Relaxed structures: CoNiAs2

A uniaxial stress strained CoNiAs2 along [11-20]. Positive strain is tensile. The atoms and the rest of the lattice relaxed, so that the only stress is the imposed one.

CoNiAs2 (P-3m1), -0.8% uniaxial strain along [11-20], relaxed in PBE:
{"group": "C2/m", "cell": {"a": 6.273, "b": 3.579, "c": 5.024, "beta": 90.01}, "sites": [["As", "4i", 0.1683, 0.5, 0.2403], ["Co", "2a", 0, 0, 0], ["Ni", "2c", 0, 0, 0.5]]}

CoNiAs2 (P-3m1), -1.6% uniaxial strain along [11-20], relaxed in PBE:
{"group": "C2/m", "cell": {"a": 6.298, "b": 3.55, "c": 5.033, "beta": 90.01}, "sites": [["As", "4i", 0.1698, 0.5, 0.2405], ["Co", "2a", 0, 0, 0], ["Ni", "2c", 0, 0, 0.5]]}

CoNiAs2 (P-3m1), -2.4% uniaxial strain along [11-20], relaxed in PBE:
{"group": "C2/m", "cell": {"a": 6.323, "b": 3.521, "c": 5.042, "beta": 90.01}, "sites": [["As", "4i", 0.1713, 0.5, 0.2406], ["Co", "2a", 0, 0, 0], ["Ni", "2c", 0, 0, 0.5]]}

CoNiAs2 (P-3m1), -2.4% uniaxial strain along [11-20], other dimensions held, relaxed in PBE:
{"group": "C2/m", "cell": {"a": 6.249, "b": 3.521, "c": 5.015, "beta": 90.0}, "sites": [["As", "4i", 0.1699, 0.5, 0.759], ["Co", "2a", 0, 0, 0], ["Ni", "2c", 0, 0, 0.5]]}
